Relaxed structures: PdRuCo8

Biaxial strain was applied to PdRuCo8 in the (010) plane. Positive strain is tensile. Indices refer to the conventional cell of the ordered crystal (P2/m). The atoms and the rest of the lattice relaxed, so that the only stress is the imposed one.

PdRuCo8 (P2/m), spin-polarized, relaxed in PBEsol:
{"group": "P2/m", "cell": {"a": 6.157, "b": 2.53, "c": 7.466, "beta": 105.16}, "sites": [["Co", "2m", 0.0963, 0, 0.3037], ["Co", "2m", 0.3058, 0, 0.8952], ["Co", "2n", 0.1878, 0.5, 0.6035], ["Co", "2n", 0.3998, 0.5, 0.189], ["Pd", "1g", 0.5, 0, 0.5], ["Ru", "1b", 0, 0.5, 0]]}

PdRuCo8 (P2/m), -1% biaxial strain in the (010) plane, spin-polarized, relaxed in PBEsol:
{"group": "P2/m", "cell": {"a": 6.095, "b": 2.548, "c": 7.391, "beta": 105.16}, "sites": [["Co", "2m", 0.0961, 0, 0.3037], ["Co", "2m", 0.3059, 0, 0.8952], ["Co", "2n", 0.1882, 0.5, 0.6039], ["Co", "2n", 0.3997, 0.5, 0.1891], ["Pd", "1g", 0.5, 0, 0.5], ["Ru", "1b", 0, 0.5, 0]]}

PdRuCo8 (P2/m), -2% biaxial strain in the (010) plane, spin-polarized, relaxed in PBEsol:
{"group": "P2/m", "cell": {"a": 6.034, "b": 2.568, "c": 7.316, "beta": 105.16}, "sites": [["Co", "2m", 0.0959, 0, 0.3038], ["Co", "2m", 0.3061, 0, 0.8953], ["Co", "2n", 0.1886, 0.5, 0.6044], ["Co", "2n", 0.3996, 0.5, 0.1892], ["Pd", "1g", 0.5, 0, 0.5], ["Ru", "1b", 0, 0.5, 0]]}

PdRuCo8 (P2/m), -3% biaxial strain in the (010) plane, spin-polarized, relaxed in PBEsol:
{"group": "P2/m", "cell": {"a": 5.972, "b": 2.589, "c": 7.241, "beta": 105.16}, "sites": [["Co", "2m", 0.0955, 0, 0.304], ["Co", "2m", 0.3063, 0, 0.8954], ["Co", "2n", 0.1891, 0.5, 0.6049], ["Co", "2n", 0.3996, 0.5, 0.1893], ["Pd", "1g", 0.5, 0, 0.5], ["Ru", "1b", 0, 0.5, 0]]}

PdRuCo8 (P2/m), -3% biaxial strain in the (010) plane, other dimensions held, spin-polarized, relaxed in PBEsol:
{"group": "P2/m", "cell": {"a": 5.972, "b": 2.53, "c": 7.241, "beta": 105.16}, "sites": [["Co", "2m", 0.096, 0, 0.3041], ["Co", "2m", 0.3064, 0, 0.8955], ["Co", "2n", 0.1891, 0.5, 0.6046], ["Co", "2n", 0.3986, 0.5, 0.1894], ["Pd", "1g", 0.5, 0, 0.5], ["Ru", "1b", 0, 0.5, 0]]}
